Relaxed structures: SiSn

The amount of C in SiSn was varied, by putting it in place of one Sn atom (site 4 of 6) in cells of 48, 24 and 12 atoms. In each cell the atoms and the lattice relaxed.

C substituting for Sn (site 4 of 6) in SiSn (Pmm2), 4.17% C, relaxed in r2SCAN:
{"group": "Fmm2", "cell": {"a": 8.416, "b": 16.688, "c": 35.785}, "sites": [["C", "4a", 0, 0, 0.7437], ["Si", "4a", 0, 0, 0.0867], ["Si", "4a", 0, 0, 0.4182], ["Si", "4a", 0, 0, 0.5863], ["Si", "4a", 0, 0, 0.9195], ["Si", "8b", 0.25, 0.25, 0.1244], ["Si", "8c", 0, 0.1189, 0.3802], ["Si", "8c", 0, 0.1237, 0.8835], ["Si", "8c", 0, 0.2473, 0.4154], ["Si", "8c", 0, 0.2473, 0.0892], ["Si", "8d", 0.2495, 0, 0.6213], ["Si", "16e", 0.2424, 0.1216, 0.6583], ["Si", "16e", 0.2497, 0.1269, 0.5025], ["Sn", "4a", 0, 0, 0.2456], ["Sn", "8b", 0.25, 0.25, 0.2949], ["Sn", "8b", 0.25, 0.25, 0.4584], ["Sn", "8c", 0, 0.1065, 0.705], ["Sn", "8c", 0, 0.1256, 0.0444], ["Sn", "8c", 0, 0.1271, 0.1966], ["Sn", "8c", 0, 0.1281, 0.5451], ["Sn", "8c", 0, 0.2459, 0.7464], ["Sn", "8d", 0.2088, 0, 0.7835], ["Sn", "8d", 0.2483, 0, 0.4612], ["Sn", "16e", 0.2421, 0.1175, 0.8395]]}

C substituting for Sn (site 4 of 6) in SiSn (Pmm2), 8.33% C, relaxed in r2SCAN:
24
Lattice="-4.1302 4.1675 0 -4.1302 -4.1675 0 4.1302 0 17.6544" pbc="T T T"
Si -2.065 0 1.178
Si -6.195 0 1.312
Sn -4.09 0 2.799
Sn -0.04 0 2.799
Si -4.13 -2.084 4.323
Si -4.13 2.084 4.323
Sn -2.065 -2.129 5.863
Sn -2.065 2.129 5.863
Si -2.065 0 7.324
Si -6.195 0 7.485
Si -4.041 0 8.675
Si -0.09 0 8.675
Sn 0 -2.084 10.208
Sn 0 2.084 10.208
Sn -2.065 -2.45 12.025
Sn -2.065 2.45 12.025
Sn -2.065 0 13.337
C 2.065 0 13.461
Sn -4.403 0 14.821
Sn 0.273 0 14.821
Si 0 -2.084 16.356
Si 0 2.084 16.356
Si -2.065 -2.01 17.636
Si -2.065 2.01 17.636

C substituting for Sn (site 4 of 6) in SiSn (Pmm2), 16.7% C, relaxed in r2SCAN:
12
Lattice="3.9787 0 0 0 4.1076 0 0 0 17.5277" pbc="T T T"
Si 1.989 0 1.12
Sn 0 0 2.727
Si 0 2.054 4.261
Sn 1.989 2.054 5.854
Si 1.989 0 7.412
Si 0 0 8.724
Sn 0 2.054 10.267
Sn 1.989 2.054 12.262
C 1.989 0 13.335
Sn 0 0 14.52
Si 0 2.054 16.068
Si 1.989 2.054 17.379
